Relaxed structures: DyRh2Si2

Films of DyRh2Si2 with (100) faces were cut to different thicknesses. Each has the bulk's composition, and bare surfaces. The in-plane lattice was held at the bulk's, and all atoms relaxed.

DyRh2Si2 (I4/mmm), spin-polarized, relaxed in PBEsol (our DFT code):
{"group": "I4/mmm", "cell": {"a": 4.018, "c": 9.908}, "sites": [["Dy", "2a", 0, 0, 0], ["Rh", "4d", 0, 0.5, 0.25], ["Si", "4e", 0, 0, 0.3777]]}

DyRh2Si2 (I4/mmm), spin-polarized, relaxed in r2SCAN (VASP):
{"group": "I4/mmm", "cell": {"a": 4.053, "c": 9.948}, "sites": [["Dy", "2a", 0, 0, 0], ["Rh", "4d", 0, 0.5, 0.25], ["Si", "4e", 0, 0, 0.3767]]}

The (100) surface of DyRh2Si2 (I4/mmm), 4.0 Å film, spin-polarized, relaxed in PBEsol (our DFT code):
10
Lattice="9.9076 0 0 0 4.0177 0 0 0 15.0089" pbc="T T F"
Si 1.265 2.009 6.381
Si 8.642 2.009 6.381
Rh 2.4 0 6.587
Rh 7.507 0 6.587
Dy 4.954 2.009 6.766
Dy 0 0 8.242
Rh 2.553 2.009 8.421
Rh 7.354 2.009 8.421
Si 3.689 0 8.628
Si 6.219 0 8.628

The (100) surface of DyRh2Si2 (I4/mmm), 4.0 Å film, spin-polarized, relaxed in r2SCAN (our DFT code):
10
Lattice="9.9522 0 0 0 4.0558 0 0 0 15.0089" pbc="T T F"
Si 1.274 2.028 6.394
Si 8.678 2.028 6.394
Rh 2.386 0 6.589
Rh 7.566 0 6.589
Dy 4.976 2.028 6.745
Dy 0 0 8.264
Rh 2.59 2.028 8.42
Rh 7.362 2.028 8.42
Si 3.702 0 8.615
Si 6.25 0 8.615
